Relaxed structures: MgCd4ZnSe6

In MgCd4ZnSe6, one Se atom in 12 (site 2 of 6) was replaced by Cl, Sb or Te. All runs used one cell of 24 atoms, in which the atoms and the lattice relaxed.

Cl substituting for Se (site 2 of 6) in MgCd4ZnSe6 (Pm), 1 in 12, relaxed in LDA (VASP):
24
Lattice="0 -8.3916 0 -7.2856 -4.1958 0 0 4.1958 -10.3183" pbc="T T T"
Zn -7.278 0 -10.311
Se -1.103 -2.089 -9.602
Se -1.103 2.089 -9.602
Se -4.984 -4.196 -9.511
Se -4.971 0 -9.482
Cd -1.14 -2.167 -7.012
Cd -1.14 2.167 -7.012
Cd -4.973 -8.392 -6.885
Cd -4.903 -4.196 -6.92
Se -2.444 -4.196 -6.058
Cl -2.413 0 -6.046
Se -6.094 -6.271 -5.885
Se -6.094 -2.121 -5.885
Cd -2.361 -4.196 -3.444
Mg -6.111 -10.483 -3.337
Cd -2.379 -8.392 -3.338
Mg -6.111 -6.3 -3.337
Se -3.679 -6.281 -2.625
Se -3.679 -2.11 -2.625
Se -7.244 -8.392 -2.445
Se -7.232 -4.196 -2.445
Zn -7.282 -8.392 -0.007
Cd -3.638 -6.294 -0.003
Cd -3.638 -2.098 -0.003

Sb substituting for Se (site 2 of 6) in MgCd4ZnSe6 (Pm), 1 in 12, spin-polarized, relaxed in LDA (VASP):
24
Lattice="0 -8.3261 0 -7.2726 -4.1631 0.027 0.0382 4.1631 -10.4497" pbc="T T T"
Cd -3.607 -6.259 -10.409
Cd -3.607 -2.067 -10.409
Se -1.045 -2.098 -9.769
Se -1.045 2.098 -9.769
Se -4.939 -4.163 -9.556
Se -4.965 0 -9.56
Cd -1.123 -2.116 -7.177
Cd -1.123 2.116 -7.177
Cd -4.927 -8.326 -6.966
Cd -4.851 -4.163 -6.941
Se -2.374 -4.163 -6.12
Sb -2.385 0 -6.048
Se -6.08 -6.233 -5.947
Se -6.08 -2.093 -5.947
Cd -2.372 -4.163 -3.479
Mg -6.078 -10.403 -3.379
Cd -2.374 -8.326 -3.359
Mg -6.078 -6.249 -3.379
Se -3.677 -6.219 -2.558
Se -3.677 -2.107 -2.558
Se -7.225 -8.326 -2.453
Se -7.192 -4.163 -2.447
Zn -7.254 -8.326 -0.012
Zn -7.24 -4.163 -0.048

Te substituting for Se (site 2 of 6) in MgCd4ZnSe6 (Pm), 1 in 12, relaxed in LDA (VASP):
24
Lattice="0 -8.4124 0 -7.298 -4.2062 0.0091 0.0128 4.2062 -10.3331" pbc="T T T"
Cd -3.638 -6.318 -10.294
Cd -3.638 -2.094 -10.294
Se -1.075 -2.116 -9.65
Se -1.075 2.116 -9.65
Se -4.979 -4.206 -9.484
Se -5 0 -9.491
Cd -1.126 -2.182 -7.051
Cd -1.126 2.182 -7.051
Cd -5.001 -8.412 -6.892
Cd -4.893 -4.206 -6.873
Se -2.416 -4.206 -6.068
Te -2.414 0 -6.057
Se -6.1 -6.295 -5.894
Se -6.1 -2.118 -5.894
Cd -2.38 -4.206 -3.45
Mg -6.107 -10.507 -3.347
Cd -2.399 -8.412 -3.309
Mg -6.107 -6.318 -3.347
Se -3.689 -6.284 -2.567
Se -3.689 -2.129 -2.567
Se -7.233 -4.206 -2.461
Se -7.256 -8.412 -2.45
Zn -7.286 -8.412 -0.014
Zn -7.28 -4.206 -0.049
